Computed properties of In2GaV2Sb5 (Imm2)

This crystal was built from In2GaAl2Sb5 (Imm2; itself made from AlSb by substitution) by replacing Al by V.

How was it computed?
PBE: plane-wave DFT (VASP), gave the structure

Computing times, on virtual CPUs of a shared server
Method | k-points | One run
PBE (VASP) | 7×7×7 | 4.6 min on 12 CPUs
One run is the wall time to compute the 10-atom cell from scratch, at fixed geometry with those k-points, plus any analysis of its bands, orbitals and charges, which differs between methods.

The density of states is a broadened average over interpolated bands, and can be 20% or more from the value at the Fermi level itself. The spins were started parallel, and another order may lie lower.

What does the calculation predict?
Property | PBE
Formation energy (eV/atom) | 0.183
Spin moment per atom (μB) | 0.40
Volume per atom (Å³) | 32.46
Density of states at E_F (states/eV per atom) | 0.37

It has no band gap in PBE, and the states at the Fermi level are mainly V d. The machine-learned potential MACE-MPA-0 has no result, as it relaxes the crystal to another structure.

What is known of its stability?
In PBE it is unstable against its elements.

Where are the atoms?
Orthorhombic, Imm2 (No. 44), with a = 4.540 Å, b = 22.624 Å, c = 6.321 Å
V 4d (0, 0.4063, 0.002)
Ga 2a (0, 0, 0.996)
In 4d (0, 0.1970, 0.999)
Sb 4d (0, 0.3071, 0.775), 4d (0, 0.0945, 0.730), 2b (1/2, 0, 0.240)